Tetragonal ZrPd2Cu from first principles

The starting structure is a calculated one from the Open Quantum Materials Database.

Structure relaxed by r2SCAN in our DFT code. Also run on that structure: the hybrid HSE06 (our DFT code). Relaxed separately: PBEsol (our DFT code) and the machine-learned potential PET-MAD-S 1.6.

Computing times, on virtual CPUs of a shared AMD EPYC server
Method | k-points | One run
r2SCAN (our DFT code) | 12×12×12 | 61 s on 1 CPU
r2SCAN (VASP) | 12×12×12 | not given
PBEsol (our DFT code) | 12×12×12 | 38 s on 1 CPU
r2SCAN+rVV10 (our DFT code) | 12×12×12 | 31 s on 1 CPU
HSE06 (our DFT code) | 11×11×11 | 54 s on 8 CPUs
PET-MAD-S 1.6 | n/a | under 1 s on 1 CPU
One run is the wall time to compute the 4-atom cell from scratch, at fixed geometry with those k-points, plus any analysis of its bands, orbitals and charges, which differs between methods.

The Fermi velocity is from interpolated bands, which at times puts it 10 to 20% too low. HSE06 tends to make a metal's bands too wide and its moments too large, so a GGA is often nearer to measurement. The density of states is a broadened average over interpolated bands, and can be 20% or more from the value at the Fermi level itself.

data_ZrPd2Cu
_symmetry_space_group_name_H-M 'I4/mmm'
_symmetry_Int_Tables_number 139
_cell_length_a 3.978
_cell_length_b 3.978
_cell_length_c 7.834
_cell_angle_alpha 90
_cell_angle_beta 90
_cell_angle_gamma 90
loop_
_atom_site_label
_atom_site_fract_x
_atom_site_fract_y
_atom_site_fract_z
Cu1 0 0 0.5
Zr1 0 0 0
Pd1 0 0.5 0.25

Property | Method and value
Formation energy (eV/atom) | r2SCAN gives −0.624, PBEsol gives −0.628, PET-MAD-S 1.6 gives −0.628
Volume per atom (Å³) | r2SCAN gives 15.50, PBEsol gives 15.16, PET-MAD-S 1.6 gives 15.42
Bulk modulus (GPa) | PBEsol gives 180, PET-MAD-S 1.6 gives 149
Density of states at E_F (states/eV per atom) | r2SCAN gives 0.38, HSE06 gives 0.33, PBEsol gives 0.38
Shear modulus (GPa) | PBEsol gives 68, PET-MAD-S 1.6 gives 57
Debye temperature from elasticity (K) | PBEsol gives 351, PET-MAD-S 1.6 gives 322
Highest phonon at Γ (cm⁻¹) | PBEsol gives 202, PET-MAD-S 1.6 gives 198
Mean Fermi velocity (10⁵ m/s) | r2SCAN gives 5.3, HSE06 gives 6.2, PBEsol gives 5.2

It has no band gap in r2SCAN. It has none in HSE06 either.

At 0 K, PBEsol finds no imaginary vibration at the zone centre.